Relaxed structures: Nb2W2S5Te3

In Nb2W2S5Te3, one Nb atom in 4 (4-fold site) was replaced by V or Ta. All runs used one cell of 24 atoms, in which the atoms and the lattice relaxed.

Nb2W2S5Te3 (Pm), relaxed in rVV10 (our DFT code):
{"group": "Pm", "cell": {"a": 5.945, "b": 3.428, "c": 13.192, "beta": 90.31}, "sites": [["Nb", "1a", 0.1535, 0, 0.7731], ["Nb", "1b", 0.6843, 0.5, 0.7692], ["S", "1a", 0.1642, 0, 0.1132], ["S", "1a", 0.8309, 0, 0.8907], ["S", "1a", 0.8345, 0, 0.6494], ["S", "1b", 0.34, 0.5, 0.8807], ["S", "1b", 0.6624, 0.5, 0.1131], ["Te", "1a", 0.1646, 0, 0.3702], ["Te", "1b", 0.3352, 0.5, 0.6211], ["Te", "1b", 0.668, 0.5, 0.3707], ["W", "1a", 0.8311, 0, 0.2237], ["W", "1b", 0.3316, 0.5, 0.2249]]}

Nb2W2S5Te3 (Pm), relaxed in r2SCAN+D3(BJ) (our DFT code):
{"group": "Pm", "cell": {"a": 5.859, "b": 3.382, "c": 13.071, "beta": 90.26}, "sites": [["Nb", "1a", 0.1509, 0, 0.772], ["Nb", "1b", 0.6842, 0.5, 0.7687], ["S", "1a", 0.1658, 0, 0.1147], ["S", "1a", 0.8289, 0, 0.8897], ["S", "1a", 0.8329, 0, 0.6488], ["S", "1b", 0.3392, 0.5, 0.8794], ["S", "1b", 0.6641, 0.5, 0.1146], ["Te", "1a", 0.1659, 0, 0.3695], ["Te", "1b", 0.3338, 0.5, 0.6225], ["Te", "1b", 0.669, 0.5, 0.3698], ["W", "1a", 0.8325, 0, 0.2247], ["W", "1b", 0.3329, 0.5, 0.2257]]}

Nb2W2S5Te3 (Pm), relaxed in rev-vdW-DF2 (CP2K):
{"group": "Pm", "cell": {"a": 5.886, "b": 3.386, "c": 13.156, "beta": 90.33}, "sites": [["Nb", "1a", 0.6837, 0, 0.7711], ["Nb", "1b", 0.1531, 0.5, 0.7748], ["S", "1a", 0.3392, 0, 0.8824], ["S", "1a", 0.6623, 0, 0.1116], ["S", "1b", 0.1639, 0.5, 0.1117], ["S", "1b", 0.8324, 0.5, 0.8922], ["S", "1b", 0.8344, 0.5, 0.652], ["Te", "1a", 0.3356, 0, 0.6218], ["Te", "1a", 0.6679, 0, 0.3694], ["Te", "1b", 0.1647, 0.5, 0.3687], ["W", "1a", 0.3317, 0, 0.2226], ["W", "1b", 0.831, 0.5, 0.2216]]}

V substituting for Nb (4-fold site) in Nb2W2S5Te3 (Pm), 1 in 4, spin-polarized, relaxed in rVV10 (our DFT code):
24
Lattice="0 -6.8175 0 5.914 -3.4088 -0.001 -0.0033 3.4088 13.201" pbc="T T T"
S 0.996 -5.113 1.446
S 0.944 -1.704 1.471
S 3.964 -6.764 1.589
S 3.964 -3.462 1.589
Nb 4.963 -8.522 2.999
Nb 1.918 -6.825 3.011
V 4.99 -5.113 2.998
Nb 1.918 -3.401 3.011
S 0.983 -5.113 4.597
S 0.939 -1.704 4.565
Te 3.949 -6.79 4.991
Te 3.949 -3.437 4.991
Te 4.937 -5.113 8.319
Te 1.962 -3.409 8.31
Te 4.936 -1.704 8.317
Te 1.962 0 8.31
W 3.94 -3.409 10.243
W 3.94 0 10.243
W 0.987 -1.704 10.254
W 0.987 1.704 10.255
S 4.926 -5.113 11.723
S 1.975 -3.408 11.724
S 4.925 -1.704 11.721
S 1.975 -0.001 11.724

V substituting for Nb (4-fold site) in Nb2W2S5Te3 (Pm), 1 in 4, spin-polarized, relaxed in r2SCAN+D3(BJ) (our DFT code):
24
Lattice="0 -6.7166 0 5.829 -3.3583 -0.0048 -0.0118 3.3583 13.1074" pbc="T T T"
S 0.974 -5.037 1.454
S 0.933 -1.679 1.469
S 3.905 -6.668 1.573
S 3.905 -3.406 1.573
Nb 4.87 -8.396 2.98
Nb 1.906 -6.735 2.989
V 4.912 -5.037 2.987
Nb 1.906 -3.34 2.989
S 0.971 -5.037 4.549
S 0.937 -1.679 4.532
Te 3.891 -6.692 4.949
Te 3.891 -3.383 4.949
Te 4.855 -5.037 8.275
Te 1.924 -3.358 8.268
Te 4.855 -1.679 8.273
Te 1.924 0 8.268
W 3.874 -3.358 10.162
W 0.964 -1.679 10.173
W 3.874 0 10.162
W 0.964 1.679 10.175
S 4.848 -5.037 11.619
S 1.938 -3.357 11.623
S 4.847 -1.679 11.618
S 1.938 -0.001 11.623

Ta substituting for Nb (4-fold site) in Nb2W2S5Te3 (Pm), 1 in 4, relaxed in rVV10 (our DFT code):
24
Lattice="0 -6.8353 0 5.9459 -3.4177 -0.0136 -0.0311 3.4177 13.225" pbc="T T T"
S 0.996 -5.127 1.425
S 0.991 -1.709 1.455
S 3.931 -6.844 1.569
S 3.931 -3.409 1.569
Nb 5.063 -8.544 3.017
Nb 1.872 -6.801 3.046
Ta 5.004 -5.127 2.954
Nb 1.872 -3.452 3.046
S 0.958 -1.709 4.595
S 0.979 -5.127 4.659
Te 3.937 -6.831 5.005
Te 3.937 -3.422 5.005
Te 4.949 -5.127 8.323
Te 1.956 -3.417 8.324
Te 4.949 -1.709 8.323
Te 1.956 0 8.324
W 3.949 -3.418 10.244
W 3.949 0 10.244
W 0.979 -1.709 10.264
W 0.979 1.709 10.264
S 4.941 -5.127 11.717
S 1.978 -3.418 11.725
S 4.941 -1.709 11.716
S 1.978 0 11.725

Ta substituting for Nb (4-fold site) in Nb2W2S5Te3 (Pm), 1 in 4, relaxed in r2SCAN+D3(BJ) (our DFT code):
24
Lattice="0 -6.7492 0 5.8595 -3.3746 -0.0111 -0.0256 3.3746 13.0968" pbc="T T T"
S 0.985 -5.062 1.418
S 0.986 -1.687 1.47
S 3.883 -6.761 1.571
S 3.883 -3.363 1.571
Ta 4.924 -5.062 2.942
Nb 5.007 -8.436 3.011
Nb 1.853 -6.7 3.021
Nb 1.853 -3.424 3.021
S 0.956 -1.687 4.546
S 0.974 -5.062 4.627
Te 3.891 -6.744 4.942
Te 3.891 -3.379 4.942
Te 4.874 -5.062 8.253
Te 1.925 -3.374 8.253
Te 4.873 -1.687 8.252
Te 1.925 0 8.253
W 3.889 -3.375 10.135
W 3.889 0 10.135
W 0.962 -1.687 10.154
W 0.962 1.687 10.153
S 4.866 -5.062 11.586
S 1.945 -3.375 11.593
S 4.866 -1.687 11.585
S 1.945 0.001 11.593

Ta substituting for Nb (4-fold site) in Nb2W2S5Te3 (Pm), 1 in 4, relaxed in rev-vdW-DF2 (CP2K):
24
Lattice="0 -6.7604 0 5.886 -3.3802 -0.0144 -0.0328 3.3802 13.1862" pbc="T T T"
S 0.981 -5.07 1.407
S 0.973 -1.69 1.434
S 3.898 -6.765 1.544
S 3.898 -3.376 1.544
Ta 4.953 -5.07 2.927
Nb 5.009 -8.451 2.987
Nb 1.859 -6.73 3.012
Nb 1.859 -3.411 3.012
S 0.946 -1.69 4.549
S 0.97 -5.07 4.61
Te 3.897 -6.756 4.979
Te 3.897 -3.385 4.979
Te 4.896 -5.07 8.316
Te 1.934 -3.38 8.314
Te 4.895 -1.69 8.315
Te 1.934 0 8.314
W 3.905 -3.38 10.241
W 3.905 0 10.241
W 0.967 -1.69 10.261
W 0.967 1.69 10.261
S 4.89 -5.07 11.7
S 1.956 -3.381 11.708
S 4.89 -1.69 11.698
S 1.956 0.001 11.708
